Relaxed structures: TiNiGeSi

Biaxial strain was applied to TiNiGeSi in the (001) plane. Positive strain is tensile. Indices refer to the conventional cell of the ordered crystal (Pm). The atoms and the rest of the lattice relaxed, so that the only stress is the imposed one.

TiNiGeSi (Pm), -0.8% biaxial strain in the (001) plane, relaxed in PBEsol (VASP):
{"group": "Pm", "cell": {"a": 5.895, "b": 2.86, "c": 6.554, "beta": 91.29}, "sites": [["Ge", "1a", 0.1842, 0, 0.5282], ["Ge", "1b", 0.8096, 0.5, 0.413], ["Ni", "1a", 0.0207, 0, 0.1754], ["Ni", "1a", 0.4914, 0, 0.3091], ["Si", "1a", 0.6783, 0, 0.9957], ["Si", "1b", 0.3192, 0.5, 0.0691], ["Ti", "1b", 0.5114, 0.5, 0.6973], ["Ti", "1b", 0.9853, 0.5, 0.8122]]}

TiNiGeSi (Pm), +0.8% biaxial strain in the (001) plane, relaxed in PBEsol (VASP):
{"group": "Pm", "cell": {"a": 5.99, "b": 2.907, "c": 6.454, "beta": 91.55}, "sites": [["Ge", "1a", 0.1847, 0, 0.5324], ["Ge", "1b", 0.8103, 0.5, 0.4091], ["Ni", "1a", 0.0221, 0, 0.1738], ["Ni", "1a", 0.4908, 0, 0.311], ["Si", "1a", 0.6768, 0, 0.9956], ["Si", "1b", 0.3193, 0.5, 0.0701], ["Ti", "1b", 0.5133, 0.5, 0.6941], ["Ti", "1b", 0.9826, 0.5, 0.8139]]}

TiNiGeSi (Pm), +1.6% biaxial strain in the (001) plane, relaxed in PBEsol (VASP):
{"group": "Pm", "cell": {"a": 6.037, "b": 2.93, "c": 6.403, "beta": 91.63}, "sites": [["Ge", "1a", 0.1851, 0, 0.5344], ["Ge", "1b", 0.8105, 0.5, 0.4072], ["Ni", "1a", 0.0226, 0, 0.173], ["Ni", "1a", 0.4906, 0, 0.3118], ["Si", "1a", 0.6763, 0, 0.9953], ["Si", "1b", 0.3192, 0.5, 0.0708], ["Ti", "1b", 0.514, 0.5, 0.6927], ["Ti", "1b", 0.9817, 0.5, 0.8148]]}

TiNiGeSi (Pm), +1.6% biaxial strain in the (001) plane, other dimensions held, relaxed in PBEsol (VASP):
{"group": "Pm", "cell": {"a": 6.037, "b": 2.93, "c": 6.503, "beta": 91.46}, "sites": [["Ge", "1a", 0.1855, 0, 0.5321], ["Ge", "1b", 0.8099, 0.5, 0.4091], ["Ni", "1a", 0.021, 0, 0.1742], ["Ni", "1a", 0.491, 0, 0.3097], ["Si", "1a", 0.6772, 0, 0.9947], ["Si", "1b", 0.3185, 0.5, 0.0715], ["Ti", "1b", 0.5132, 0.5, 0.6943], ["Ti", "1b", 0.9837, 0.5, 0.8144]]}
